Ba2GdInSe5 (Cmc21)

The starting structure is Crystallography Open Database 4329521.

VASP relaxed the atoms and the lattice in PBE+U, with PBE PAW potentials (Se, In_d, Ba_sv_GW, Gd), a 520 eV cutoff, Gaussian smearing of 0.05 eV, U = 6 eV on Gd f and 5×5×2 k-points along the computed cell's own vectors. The spins are collinear and spin–orbit coupling is left out, so no moment has an orbital part. An atom's moment is the part within a sphere round it, so the atoms' moments needn't add up to the cell's. In a test, a search of spin orders like the one below ended with antiparallel spins for three in four known antiferromagnets, and with parallel ones for seven in eight ferromagnets.

Computing times, on virtual CPUs of a shared Intel Xeon server
Method | k-points | Work | Runs | Total CPU time
PBE+U (VASP) | 5×5×2 | 1 cell of 18 atoms, relaxed | 3 | 7.8 h
A total includes any relaxation, mostly from another method's geometry, and further runs for band edges, spin states, other properties or references, whose cells and meshes can differ.

The PBE+U formation energy is against the pure elements, each relaxed by the same method. It includes the fitted corrections of Wang et al. (2021) that the Materials Project uses: −0.472 eV for each Se. In a test on known compounds, such values lay typically 0.05 eV per atom from measured enthalpies, and over 0.18 in one case of ten. It doesn't show whether the crystal is stable against other compounds.

The crystal is orthorhombic, Cmc21 (No. 36), with a = 4.324 Å, b = 19.206 Å, c = 13.452 Å. These and the sites are of the conventional cell, and the computed one has 18 atoms.

Element | Site | Position | Spin moment in PBE+U (μB)
Se | 4a | 0, 0.3561, 0.4997 | −0.02
Se | 4a | 0, 0.7091, 0.3400 | −0.03
Se | 4a | 0, 0.3130, 0.1324 | −0.02
Se | 4a | 0, 0.5042, 0.2342 | 0.00
Se | 4a | 0, 0.0502, 0.4492 | −0.01
In | 4a | 0, 0.4460, 0.0634 | 0.00
Ba | 4a | 0, 0.1307, 0.1857 | 0.00
Ba | 4a | 0, 0.1175, 0.8198 | 0.00
Gd | 4a | 0, 0.2108, 0.4820 | 6.87

Property | Method and value
Net spin moment of the 18-atom cell | PBE+U gives 14.00 μB
Formation energy | PBE+U gives −1.903 eV/atom
Volume | PBE+U gives 31.03 Å³ per atom

In PBE+U the state given has parallel spins, and a gap at the computed k-points. Its spins started with sizes of 7 μB on Gd. The crystal was first relaxed from a start with parallel spins, and one other pattern of signs was then tried at that geometry. The first state is the one given. The other had antiparallel spins that cancel, and lay within 1 meV per atom of Gd of it, above or below. So small a difference leaves the true order open. The relaxation kept the symmetry of the atoms and their starting spins. Any distortions of under 0.02 Å were then averaged out.

The measured lattice constant a is 4.2695 Å at 153 K (Yin et al., 2012), while PBE+U gives 4.324 Å. The measured lattice constant b is 18.79 Å at 153 K (Yin et al., 2012), while PBE+U gives 19.206 Å. The measured lattice constant c is 13.269 Å at 153 K (Yin et al., 2012), while PBE+U gives 13.452 Å.